Crystal record: NdAl2BO6 (R32)

This crystal was derived from LaAl2BO6 (R32; itself made from LaAlO3 by substitution) by replacing La by Nd.

Method
We optimised the atoms and lattice with plane-wave PBEsol, keeping the symmetry. For comparison we relaxed it with the machine-learned potential MACE-MPA-0.

Computing times, on virtual CPUs of a shared Intel Xeon (Granite Rapids) server
Method | k-points | One run
PBEsol | 8×8×8 | 2.3 min on 2 CPUs
MACE-MPA-0 | n/a | under 1 s on 1 CPU
One run is the wall time to compute the 10-atom cell from scratch, at fixed geometry with those k-points, plus any analysis of its bands, orbitals and charges, which differs between methods.

A machine-learned potential finds that this structure, once disturbed, distorts and gains at least 243 meV per atom. PBEsol: Without U the 4f levels lie too near the Fermi level. Bulk NdAl2BO6 was computed with parallel spins. At its relaxed geometry under PBEsol, the lower of two antiparallel starts ends about 75 meV per magnetic atom lower, so the moment, gap and stability given are not the ground state's.

Structure
data_NdAl2BO6
_symmetry_space_group_name_H-M 'R32'
_symmetry_Int_Tables_number 155
_cell_length_a 4.923
_cell_length_b 4.923
_cell_length_c 13.836
_cell_angle_alpha 90
_cell_angle_beta 90
_cell_angle_gamma 120
loop_
_atom_site_label
_atom_site_fract_x
_atom_site_fract_y
_atom_site_fract_z
B1 0 0 0.5
O1 0 0.4367 0
O2 0 0.7042 0.5
Al1 0 0 0.256
Nd1 0 0 0

Nd has 3 O at 2.15 Å; Al has 6 O at 1.81 to 2.13 Å; B has 3 O at 1.46 Å.

Stability
At 0 K, MACE-MPA-0 finds it unstable against strain.

Properties
Property | Method and value
Band gap (eV) | PBEsol gives 0.31
Formation energy (eV/atom) | PBEsol gives −2.640, MACE-MPA-0 gives −2.698
Spin moment per atom (μB) | PBEsol gives 0.30
Volume per atom (Å³) | PBEsol gives 9.68, MACE-MPA-0 gives 10.07

In PBEsol the valence edge is mainly Nd f; the conduction edge is mainly Nd f. With 9×9×9 k-points in place of 8×8×8, PBEsol gives a band gap of 0.00 eV.